Relaxed structures: TaW3Mo4

Films of TaW3Mo4 were cut with (010) or (100) faces. Each has the bulk's composition, and bare surfaces. Indices refer to the conventional cell of the ordered crystal (Immm). The in-plane lattice was held at the bulk's, and all atoms relaxed.

The (100) surface of TaW3Mo4 (Immm), 7.9 Å film, relaxed in r2SCAN:
40
Lattice="17.9269 0 0 0 4.4975 0 0 0 19.3162" pbc="T T F"
Ta 8.963 2.249 6.482
Mo 2.593 0 6.559
Mo 6.923 0 6.61
Mo 11.004 0 6.61
Mo 15.334 0 6.559
W 0 2.249 6.64
W 4.244 2.249 6.644
W 13.683 2.249 6.644
Ta 0 0 8.029
Mo 6.694 2.249 8.018
Mo 11.233 2.249 8.018
W 4.53 0 8.085
W 8.963 0 8.066
W 13.397 0 8.085
Mo 2.191 2.249 8.065
Mo 15.736 2.249 8.065
Mo 2.301 0 9.658
Mo 6.752 0 9.658
Mo 11.175 0 9.658
Mo 15.626 0 9.658
W 0 2.249 9.658
W 4.501 2.249 9.658
Ta 8.963 2.249 9.658
W 13.426 2.249 9.658
W 4.53 0 11.231
W 13.397 0 11.231
Ta 0 0 11.287
W 8.963 0 11.25
Mo 2.191 2.249 11.251
Mo 6.694 2.249 11.298
Mo 11.233 2.249 11.298
Mo 15.736 2.249 11.251
Mo 6.923 0 12.707
Mo 11.004 0 12.707
W 0 2.249 12.676
W 4.244 2.249 12.672
W 13.683 2.249 12.672
Mo 2.593 0 12.758
Mo 15.334 0 12.758
Ta 8.963 2.249 12.835

The (100) surface of TaW3Mo4 (Immm), 7.9 Å film, relaxed in PBEsol:
40
Lattice="17.8208 0 0 0 4.4712 0 0 0 19.3162" pbc="T T F"
Ta 8.91 2.236 6.513
Mo 2.556 0 6.581
Mo 6.821 0 6.648
Mo 10.999 0 6.648
Mo 15.265 0 6.581
W 0 2.236 6.654
W 4.217 2.236 6.654
W 13.604 2.236 6.654
Ta 0 0 8.035
Mo 6.652 2.236 8.024
Mo 11.169 2.236 8.024
W 4.507 0 8.093
W 8.91 0 8.065
W 13.314 0 8.093
Mo 2.174 2.236 8.076
Mo 15.646 2.236 8.076
Mo 2.283 0 9.658
Mo 6.717 0 9.658
Mo 11.104 0 9.658
Mo 15.538 0 9.658
W 0 2.236 9.658
W 4.472 2.236 9.658
Ta 8.91 2.236 9.658
W 13.348 2.236 9.658
W 4.507 0 11.223
W 13.314 0 11.223
Mo 2.174 2.236 11.24
Mo 15.646 2.236 11.24
Ta 0 0 11.282
W 8.91 0 11.251
Mo 6.652 2.236 11.292
Mo 11.169 2.236 11.292
Mo 2.556 0 12.735
Mo 6.821 0 12.668
Mo 10.999 0 12.668
Mo 15.265 0 12.735
W 0 2.236 12.663
W 4.217 2.236 12.662
W 13.604 2.236 12.662
Ta 8.91 2.236 12.803
